Relaxed structures: RuCoNi2Al4

One point defect at a time was put into RuCoNi2Al4: Al vacancy; Al-on-Co antisite; Ni-on-Co antisite. The perfect cell has 32 atoms. Its lattice was held, and the atoms relaxed.

RuCoNi2Al4 (P4/mmm), spin-polarized, relaxed in r2SCAN:
{"group": "P4/mmm", "cell": {"a": 5.715, "c": 2.965}, "sites": [["Al", "4k", 0.2458, 0.2458, 0.5], ["Co", "1a", 0, 0, 0], ["Ni", "2f", 0, 0.5, 0], ["Ru", "1c", 0.5, 0.5, 0]]}

A neutral Al vacancy in RuCoNi2Al4 (P4/mmm), 32-atom cell, spin-polarized, relaxed in r2SCAN:
{"group": "Imm2", "cell": {"a": 8.082, "b": 11.861, "c": 8.082}, "sites": [["Al", "2a", 0, 0, 0.7544], ["Al", "2b", 0, 0.5, 0.2454], ["Al", "2b", 0, 0.5, 0.7538], ["Al", "4c", 0.2416, 0, 0.0043], ["Al", "4c", 0.249, 0.5, 0.9975], ["Al", "4d", 0, 0.2476, 0.2465], ["Al", "4d", 0, 0.25, 0.752], ["Al", "8e", 0.2467, 0.25, 0.0004], ["Co", "4d", 0, 0.1266, 0.9994], ["Co", "4d", 0, 0.3753, 0.0006], ["Ni", "8e", 0.2488, 0.1237, 0.2504], ["Ni", "8e", 0.2493, 0.3754, 0.2503], ["Ru", "4d", 0, 0.125, 0.4994], ["Ru", "4d", 0, 0.3761, 0.4987]]}

A neutral Al vacancy in RuCoNi2Al4 (P4/mmm), 32-atom cell, spin-polarized, relaxed in PBEsol:
{"group": "Imm2", "cell": {"a": 8.067, "b": 11.812, "c": 8.067}, "sites": [["Al", "2a", 0, 0, 0.2452], ["Al", "2a", 0, 0, 0.7539], ["Al", "2b", 0, 0.5, 0.7548], ["Al", "4c", 0.2407, 0.5, 0.0049], ["Al", "4c", 0.249, 0, 0.9972], ["Al", "4d", 0, 0.2498, 0.752], ["Al", "4d", 0, 0.2526, 0.2463], ["Al", "8e", 0.2466, 0.25, 0.0004], ["Co", "4d", 0, 0.1247, 0.0007], ["Co", "4d", 0, 0.3727, 0.9993], ["Ni", "8e", 0.2482, 0.3767, 0.2504], ["Ni", "8e", 0.2494, 0.1244, 0.2504], ["Ru", "4d", 0, 0.1239, 0.4985], ["Ru", "4d", 0, 0.3752, 0.4991]]}

A neutral Al-on-Co antisite in RuCoNi2Al4 (P4/mmm), 32-atom cell, spin-polarized, relaxed in r2SCAN:
{"group": "I4/mmm", "cell": {"a": 8.082, "c": 11.861}, "sites": [["Al", "2a", 0, 0, 0], ["Al", "16n", 0, 0.2446, 0.3767], ["Al", "16n", 0, 0.2534, 0.1302], ["Co", "2b", 0, 0, 0.5], ["Co", "4e", 0, 0, 0.248], ["Ni", "8f", 0.25, 0.25, 0.25], ["Ni", "8h", 0.2451, 0.2451, 0], ["Ru", "4c", 0, 0.5, 0], ["Ru", "4d", 0, 0.5, 0.25]]}

A neutral Al-on-Co antisite in RuCoNi2Al4 (P4/mmm), 32-atom cell, spin-polarized, relaxed in PBEsol:
{"group": "I4/mmm", "cell": {"a": 8.067, "c": 11.812}, "sites": [["Al", "2a", 0, 0, 0], ["Al", "16n", 0, 0.2442, 0.3768], ["Al", "16n", 0, 0.2525, 0.1311], ["Co", "2b", 0, 0, 0.5], ["Co", "4e", 0, 0, 0.25], ["Ni", "8f", 0.25, 0.25, 0.25], ["Ni", "8h", 0.2446, 0.2446, 0], ["Ru", "4c", 0, 0.5, 0], ["Ru", "4d", 0, 0.5, 0.25]]}

A neutral Ni-on-Co antisite in RuCoNi2Al4 (P4/mmm), 32-atom cell, spin-polarized, relaxed in r2SCAN:
{"group": "I4/mmm", "cell": {"a": 8.082, "c": 11.861}, "sites": [["Al", "16n", 0, 0.2457, 0.3749], ["Al", "16n", 0, 0.2474, 0.1253], ["Co", "2b", 0, 0, 0.5], ["Co", "4e", 0, 0, 0.2482], ["Ni", "2a", 0, 0, 0], ["Ni", "8f", 0.25, 0.25, 0.25], ["Ni", "8h", 0.2497, 0.2497, 0.5], ["Ru", "4c", 0, 0.5, 0], ["Ru", "4d", 0, 0.5, 0.25]]}

A neutral Ni-on-Co antisite in RuCoNi2Al4 (P4/mmm), 32-atom cell, spin-polarized, relaxed in PBEsol:
{"group": "I4/mmm", "cell": {"a": 8.067, "c": 11.812}, "sites": [["Al", "16n", 0, 0.2453, 0.1259], ["Al", "16n", 0, 0.2456, 0.3756], ["Co", "2b", 0, 0, 0.5], ["Co", "4e", 0, 0, 0.2535], ["Ni", "2a", 0, 0, 0], ["Ni", "8f", 0.25, 0.25, 0.25], ["Ni", "8h", 0.25, 0.25, 0], ["Ru", "4c", 0, 0.5, 0], ["Ru", "4d", 0, 0.5, 0.25]]}
